Relaxed structures: Ru2RhCo3Al6

In Ru2RhCo3Al6, one Co atom in 9 (site 1 of 3) was replaced by Mn or Ga. All runs used one cell of 36 atoms, in which the atoms and the lattice relaxed.

Ru2RhCo3Al6 (P1), relaxed in r2SCAN:
36
Lattice="6.4791 -2.9356 -0.0046 -3.8826 -0.0013 -7.7701 6.4793 5.8714 -0.0032" pbc="T T T"
Al -3.857 -0.001 -7.76
Al 2.622 -0.001 -7.764
Al 2.622 2.934 -7.764
Co 4.501 -1.469 -7.141
Co 4.501 1.467 -7.141
Co 4.501 4.402 -7.14
Al 0.007 -0.001 -6.478
Al 0.007 2.935 -6.478
Al 6.486 2.935 -6.482
Co 1.978 -1.469 -5.841
Co 1.978 1.467 -5.841
Co 1.978 4.403 -5.84
Al 3.874 -0.001 -5.251
Al 3.874 2.935 -5.251
Al -2.605 -0.001 -5.247
Ru 5.835 1.467 -4.554
Ru 5.835 4.403 -4.553
Ru -0.644 1.467 -4.549
Al 1.273 -0.001 -3.899
Al 7.752 0 -3.903
Al 7.752 2.935 -3.903
Rh 3.2 -1.468 -3.255
Rh 3.2 1.468 -3.254
Rh 9.679 1.468 -3.258
Al -1.234 0 -2.567
Al 5.245 0 -2.571
Al 5.245 2.935 -2.57
Co 0.681 1.467 -1.912
Co 7.161 1.468 -1.916
Co 7.161 4.403 -1.915
Al 9.034 0 -1.252
Al 9.034 2.936 -1.252
Al 2.555 0 -1.248
Ru 4.544 -1.468 -0.632
Ru 4.544 1.468 -0.631
Ru 11.023 1.468 -0.635

Ru2RhCo3Al6 (P1), relaxed in PBEsol:
36
Lattice="6.4669 -2.9319 -0.0035 -3.8762 -0.0006 -7.7607 6.4677 5.8655 -0.0032" pbc="T T T"
Al 2.62 0 -7.753
Al 2.621 2.933 -7.753
Al -3.847 0 -7.749
Co 4.496 -1.466 -7.13
Co 4.496 1.467 -7.13
Co 4.496 4.399 -7.13
Al 0.007 0 -6.47
Al 0.007 2.932 -6.47
Al 6.474 2.933 -6.473
Co 1.969 -1.466 -5.833
Co 1.969 1.466 -5.833
Co 1.97 4.399 -5.833
Al -2.606 0 -5.243
Al 3.861 0 -5.246
Al 3.861 2.933 -5.246
Ru -0.647 1.466 -4.544
Ru 5.82 1.467 -4.547
Ru 5.82 4.399 -4.547
Al 1.272 0 -3.894
Al 7.739 0.001 -3.897
Al 7.74 2.933 -3.897
Rh 9.665 1.467 -3.251
Rh 3.198 -1.466 -3.248
Rh 3.198 1.467 -3.248
Al -1.231 0 -2.563
Al 5.236 0 -2.566
Al 5.236 2.933 -2.566
Co 0.68 1.466 -1.912
Co 7.147 1.467 -1.915
Co 7.147 4.399 -1.915
Al 2.548 0 -1.247
Al 9.015 0.001 -1.25
Al 9.015 2.933 -1.25
Ru 4.536 -1.466 -0.631
Ru 4.537 1.467 -0.631
Ru 4.537 4.399 -0.631

Mn substituting for Co (site 1 of 3) in Ru2RhCo3Al6 (P1), 1 in 9, spin-polarized, relaxed in r2SCAN (doubtful):
36
Lattice="6.486 -2.9738 0.0073 -3.9014 -0.0023 -7.791 6.4873 5.9505 0.0092" pbc="T T T"
Al 2.616 -0.003 -7.775
Al 2.602 -2.911 -7.705
Al 2.619 2.909 -7.711
Co 4.478 4.459 -7.167
Co 4.497 -1.471 -7.133
Co 4.508 1.471 -7.139
Al -0.013 -0.005 -6.482
Al 0.005 2.98 -6.498
Al 6.486 2.973 -6.483
Co 1.985 4.444 -5.86
Co 1.966 -1.472 -5.835
Co 1.971 1.488 -5.844
Al -2.611 -0.004 -5.256
Al 3.863 0.001 -5.25
Al 3.882 2.975 -5.25
Ru 5.817 -1.475 -4.558
Ru 5.831 1.477 -4.562
Ru 5.855 4.461 -4.504
Al 1.27 0.061 -3.976
Al 7.776 2.914 -3.976
Al 7.749 0 -3.893
Rh 3.184 1.481 -3.255
Rh 3.132 -1.476 -3.237
Rh 9.682 1.48 -3.247
Al 5.16 -2.901 -2.599
Al 5.246 0 -2.562
Al 5.174 2.904 -2.598
Co 0.676 1.449 -1.913
Co 7.172 1.525 -1.906
Mn 7.131 4.463 -1.928
Al 9.045 0.003 -1.235
Al 2.603 0.055 -1.211
Al 9.105 2.915 -1.207
Ru 4.632 4.456 -0.652
Ru 4.541 -1.48 -0.618
Ru 4.561 1.49 -0.614

Mn substituting for Co (site 1 of 3) in Ru2RhCo3Al6 (P1), 1 in 9, spin-polarized, relaxed in PBEsol:
36
Lattice="6.4797 -2.943 0.0039 -3.8934 -0.0021 -7.7818 6.4814 5.8897 0.0054" pbc="T T T"
Al 2.62 -0.001 -7.771
Al 2.608 -2.886 -7.708
Al 2.623 2.884 -7.712
Co 4.48 4.413 -7.171
Co 4.503 -1.456 -7.129
Co 4.515 1.458 -7.134
Al -0.007 -0.005 -6.477
Al 0.01 2.95 -6.492
Al 6.484 2.943 -6.482
Co 1.98 4.404 -5.85
Co 1.963 -1.459 -5.832
Co 1.968 1.471 -5.838
Al -2.611 -0.003 -5.251
Al 3.858 0 -5.247
Al 3.875 2.945 -5.25
Ru 5.811 -1.461 -4.559
Ru 5.825 1.464 -4.563
Ru 5.847 4.416 -4.509
Al 1.271 0.048 -3.953
Al 7.768 2.898 -3.956
Al 7.745 0 -3.891
Rh 3.19 1.469 -3.253
Rh 3.144 -1.463 -3.233
Rh 9.682 1.466 -3.248
Al 5.173 -2.882 -2.595
Al 5.244 0 -2.564
Al 5.186 2.885 -2.594
Co 0.674 1.436 -1.916
Co 7.163 1.509 -1.912
Mn 7.123 4.416 -1.912
Al 2.588 0.045 -1.223
Al 9.033 0.005 -1.242
Al 9.085 2.895 -1.219
Ru 4.628 4.411 -0.655
Ru 4.537 -1.465 -0.62
Ru 4.552 1.475 -0.619

Ga substituting for Co (site 1 of 3) in Ru2RhCo3Al6 (P1), 1 in 9, spin-polarized, relaxed in r2SCAN (doubtful):
36
Lattice="6.483 -2.9776 0.0159 -3.9092 -0.0006 -7.8091 6.4855 5.9607 0.0154" pbc="T T T"
Al 2.61 -0.002 -7.774
Al 2.586 -2.881 -7.681
Al 2.615 2.887 -7.697
Co 4.513 1.477 -7.155
Co 4.479 4.467 -7.17
Co 4.489 -1.47 -7.141
Al -0.019 0.002 -6.489
Al 0.001 2.989 -6.512
Al 6.486 2.975 -6.485
Co 1.99 4.441 -5.885
Co 1.951 -1.463 -5.828
Co 1.958 1.497 -5.85
Al -2.621 -0.004 -5.268
Al 3.848 0.009 -5.262
Al 3.877 2.977 -5.253
Ru 5.791 -1.475 -4.551
Ru 5.823 1.482 -4.563
Ru 5.858 4.47 -4.484
Al 1.263 0.098 -4.017
Al 7.781 2.883 -4.019
Al 7.743 0.003 -3.9
Rh 3.166 1.474 -3.253
Rh 3.084 -1.474 -3.225
Rh 9.681 1.486 -3.235
Al 5.115 -2.872 -2.606
Al 5.232 0.005 -2.558
Al 5.14 2.877 -2.609
Co 0.668 1.472 -1.917
Co 7.171 1.507 -1.903
Ga 7.114 4.474 -1.941
Al 9.048 0.001 -1.224
Al 2.619 0.084 -1.194
Al 9.126 2.894 -1.188
Ru 4.664 4.461 -0.661
Ru 4.532 -1.482 -0.613
Ru 4.575 1.499 -0.609

Ga substituting for Co (site 1 of 3) in Ru2RhCo3Al6 (P1), 1 in 9, spin-polarized, relaxed in PBEsol:
36
Lattice="6.4704 -2.961 0.0195 -3.9063 -0.0014 -7.8085 6.4726 5.9267 0.02" pbc="T T T"
Al 2.601 -0.003 -7.776
Al 2.582 -2.866 -7.682
Al 2.613 2.871 -7.696
Co 4.464 4.439 -7.161
Co 4.48 -1.464 -7.132
Co 4.501 1.469 -7.143
Al -0.023 -0.001 -6.489
Al 0 2.972 -6.51
Al 6.468 2.959 -6.48
Co 1.984 4.417 -5.884
Co 1.941 -1.456 -5.824
Co 1.951 1.487 -5.848
Al -2.62 -0.005 -5.266
Al 3.834 0.007 -5.253
Al 3.863 2.961 -5.246
Ru 5.806 1.472 -4.56
Ru 5.776 -1.467 -4.549
Ru 5.839 4.444 -4.484
Al 1.257 0.095 -4.012
Al 7.762 2.867 -4.008
Al 7.728 0.002 -3.89
Rh 3.077 -1.466 -3.217
Rh 3.161 1.465 -3.247
Rh 9.664 1.477 -3.224
Al 5.107 -2.858 -2.604
Al 5.221 0.003 -2.554
Al 5.133 2.862 -2.605
Co 0.663 1.46 -1.919
Co 7.154 1.501 -1.902
Ga 7.096 4.449 -1.936
Al 9.025 0.002 -1.219
Al 2.606 0.081 -1.189
Al 9.1 2.878 -1.177
Ru 4.66 4.436 -0.66
Ru 4.52 -1.475 -0.612
Ru 4.565 1.491 -0.607
